Relaxed structures: LaPt2Zn3

In LaPt2Zn3, one Zn atom in 18 was replaced by Ni or Ag. All runs used one cell of 36 atoms, in which the atoms and the lattice relaxed.

LaPt2Zn3 (P6/mmm), relaxed in r2SCAN:
{"group": "P6/mmm", "cell": {"a": 5.465, "c": 4.205}, "sites": [["La", "1a", 0, 0, 0], ["Pt", "2c", "1/3", "2/3", 0], ["Zn", "3g", 0, 0.5, 0.5]]}

LaPt2Zn3 (P6/mmm), relaxed in HSE06:
{"group": "P6/mmm", "cell": {"a": 5.49, "c": 4.222}, "sites": [["La", "1a", 0, 0, 0], ["Pt", "2c", "1/3", "2/3", 0], ["Zn", "3g", 0, 0.5, 0.5]]}

LaPt2Zn3 (P6/mmm), relaxed in HISS:
{"group": "P6/mmm", "cell": {"a": 5.487, "c": 4.203}, "sites": [["La", "1a", 0, 0, 0], ["Pt", "2c", "1/3", "2/3", 0], ["Zn", "3g", 0, 0.5, 0.5]]}

Ni substituting for Zn in LaPt2Zn3 (P6/mmm), 1 in 18, relaxed in r2SCAN:
{"group": "C2/m", "cell": {"a": 16.342, "b": 9.402, "c": 10.04, "beta": 122.85}, "sites": [["La", "4i", 0.0825, 0.5, 0.7538], ["La", "4i", 0.0827, 0, 0.2484], ["La", "4i", 0.2473, 0.5, 0.2469], ["Ni", "2b", 0, 0.5, 0], ["Pt", "8j", 0.0839, 0.1672, 0.7506], ["Pt", "8j", 0.0849, 0.3347, 0.2528], ["Pt", "8j", 0.2492, 0.166, 0.2472], ["Zn", "2c", 0, 0, 0.5], ["Zn", "4e", 0.25, 0.25, 0], ["Zn", "4f", 0.25, 0.25, 0.5], ["Zn", "4i", 0.1643, 0, 0.9983], ["Zn", "4i", 0.1672, 0.5, 0.503], ["Zn", "8j", 0.0814, 0.2591, 0.9994], ["Zn", "8j", 0.0838, 0.2498, 0.5008]]}

Ni substituting for Zn in LaPt2Zn3 (P6/mmm), 1 in 18, relaxed in PBEsol:
{"group": "C2/m", "cell": {"a": 16.158, "b": 9.293, "c": 9.999, "beta": 122.59}, "sites": [["La", "4i", 0.0828, 0, 0.2539], ["La", "4i", 0.0829, 0.5, 0.7486], ["La", "4i", 0.2475, 0, 0.7466], ["Ni", "2c", 0, 0, 0.5], ["Pt", "8j", 0.0838, 0.3328, 0.2504], ["Pt", "8j", 0.0846, 0.1651, 0.7523], ["Pt", "8j", 0.2494, 0.3338, 0.7477], ["Zn", "2b", 0, 0.5, 0], ["Zn", "4e", 0.25, 0.25, 0], ["Zn", "4f", 0.25, 0.25, 0.5], ["Zn", "4i", 0.1642, 0.5, 0.4985], ["Zn", "4i", 0.1672, 0, 0.0026], ["Zn", "8j", 0.0817, 0.2412, 0.4995], ["Zn", "8j", 0.0838, 0.2501, 0.0005]]}

Ni substituting for Zn in LaPt2Zn3 (P6/mmm), 1 in 18, relaxed in HSE06:
{"group": "C2/m", "cell": {"a": 16.412, "b": 9.446, "c": 10.079, "beta": 122.86}, "sites": [["La", "4i", 0.0821, 0.5, 0.7535], ["La", "4i", 0.0828, 0, 0.2486], ["La", "4i", 0.2471, 0.5, 0.2471], ["Ni", "2b", 0, 0.5, 0], ["Pt", "8j", 0.0841, 0.1673, 0.7506], ["Pt", "8j", 0.0849, 0.334, 0.2528], ["Pt", "8j", 0.2493, 0.1658, 0.247], ["Zn", "2c", 0, 0, 0.5], ["Zn", "4e", 0.25, 0.25, 0], ["Zn", "4f", 0.25, 0.25, 0.5], ["Zn", "4i", 0.1642, 0, 0.998], ["Zn", "4i", 0.1672, 0.5, 0.5026], ["Zn", "8j", 0.0812, 0.2595, 0.9994], ["Zn", "8j", 0.0839, 0.2498, 0.5008]]}

Ni substituting for Zn in LaPt2Zn3 (P6/mmm), 1 in 18, relaxed in HISS:
{"group": "C2/m", "cell": {"a": 16.388, "b": 9.437, "c": 10.049, "beta": 122.91}, "sites": [["La", "4i", 0.082, 0, 0.2536], ["La", "4i", 0.0828, 0.5, 0.7488], ["La", "4i", 0.2469, 0, 0.7471], ["Ni", "2c", 0, 0, 0.5], ["Pt", "8j", 0.0842, 0.3328, 0.2507], ["Pt", "8j", 0.0849, 0.1667, 0.7531], ["Pt", "8j", 0.2494, 0.3344, 0.7469], ["Zn", "2b", 0, 0.5, 0], ["Zn", "4e", 0.25, 0.25, 0], ["Zn", "4f", 0.25, 0.25, 0.5], ["Zn", "4i", 0.1643, 0.5, 0.498], ["Zn", "4i", 0.1672, 0, 0.0025], ["Zn", "8j", 0.0811, 0.2407, 0.4994], ["Zn", "8j", 0.0839, 0.2503, 0.001]]}

Ag substituting for Zn in LaPt2Zn3 (P6/mmm), 1 in 18, relaxed in r2SCAN:
{"group": "C2/m", "cell": {"a": 16.335, "b": 9.502, "c": 10.059, "beta": 122.77}, "sites": [["Ag", "2c", 0, 0, 0.5], ["La", "4i", 0.0817, 0, 0.2506], ["La", "4i", 0.0839, 0.5, 0.7511], ["La", "4i", 0.2478, 0, 0.7491], ["Pt", "8j", 0.0847, 0.3344, 0.2505], ["Pt", "8j", 0.0855, 0.1779, 0.7571], ["Pt", "8j", 0.249, 0.1652, 0.251], ["Zn", "2b", 0, 0.5, 0], ["Zn", "4e", 0.25, 0.25, 0], ["Zn", "4f", 0.25, 0.25, 0.5], ["Zn", "4i", 0.1652, 0, 0.9991], ["Zn", "4i", 0.1669, 0.5, 0.4995], ["Zn", "8j", 0.0824, 0.2533, 0.5], ["Zn", "8j", 0.0831, 0.2502, 0.0023]]}

Ag substituting for Zn in LaPt2Zn3 (P6/mmm), 1 in 18, relaxed in PBEsol:
{"group": "C2/m", "cell": {"a": 16.141, "b": 9.383, "c": 10.023, "beta": 122.47}, "sites": [["Ag", "2c", 0, 0, 0.5], ["La", "4i", 0.0818, 0, 0.2506], ["La", "4i", 0.0838, 0.5, 0.7509], ["La", "4i", 0.2478, 0, 0.7489], ["Pt", "8j", 0.0845, 0.3342, 0.2504], ["Pt", "8j", 0.0853, 0.1768, 0.7565], ["Pt", "8j", 0.249, 0.1652, 0.2507], ["Zn", "2b", 0, 0.5, 0], ["Zn", "4e", 0.25, 0.25, 0], ["Zn", "4f", 0.25, 0.25, 0.5], ["Zn", "4i", 0.1654, 0, 0.999], ["Zn", "4i", 0.1669, 0.5, 0.4995], ["Zn", "8j", 0.0826, 0.2529, 0.5001], ["Zn", "8j", 0.0832, 0.2504, 0.002]]}

Ag substituting for Zn in LaPt2Zn3 (P6/mmm), 1 in 18, relaxed in HSE06:
{"group": "C2/m", "cell": {"a": 16.418, "b": 9.541, "c": 10.102, "beta": 122.82}, "sites": [["Ag", "2c", 0, 0, 0.5], ["La", "4i", 0.0818, 0, 0.2504], ["La", "4i", 0.0838, 0.5, 0.751], ["La", "4i", 0.2479, 0, 0.7492], ["Pt", "8j", 0.0845, 0.3343, 0.2505], ["Pt", "8j", 0.0855, 0.1776, 0.7572], ["Pt", "8j", 0.2492, 0.1651, 0.2512], ["Zn", "2b", 0, 0.5, 0], ["Zn", "4e", 0.25, 0.25, 0], ["Zn", "4f", 0.25, 0.25, 0.5], ["Zn", "4i", 0.1653, 0, 0.9991], ["Zn", "4i", 0.1668, 0.5, 0.4994], ["Zn", "8j", 0.0824, 0.2522, 0.5], ["Zn", "8j", 0.0833, 0.2505, 0.0023]]}

Ag substituting for Zn in LaPt2Zn3 (P6/mmm), 1 in 18, relaxed in HISS:
{"group": "C2/m", "cell": {"a": 16.399, "b": 9.534, "c": 10.073, "beta": 122.88}, "sites": [["Ag", "2c", 0, 0, 0.5], ["La", "4i", 0.0818, 0, 0.2505], ["La", "4i", 0.0838, 0.5, 0.7511], ["La", "4i", 0.2479, 0, 0.7491], ["Pt", "8j", 0.0845, 0.3343, 0.2505], ["Pt", "8j", 0.0856, 0.1779, 0.7574], ["Pt", "8j", 0.2492, 0.1651, 0.2512], ["Zn", "2b", 0, 0.5, 0], ["Zn", "4e", 0.25, 0.25, 0], ["Zn", "4f", 0.25, 0.25, 0.5], ["Zn", "4i", 0.1653, 0, 0.9992], ["Zn", "4i", 0.1667, 0.5, 0.4994], ["Zn", "8j", 0.0824, 0.2525, 0.5], ["Zn", "8j", 0.0833, 0.2505, 0.0024]]}
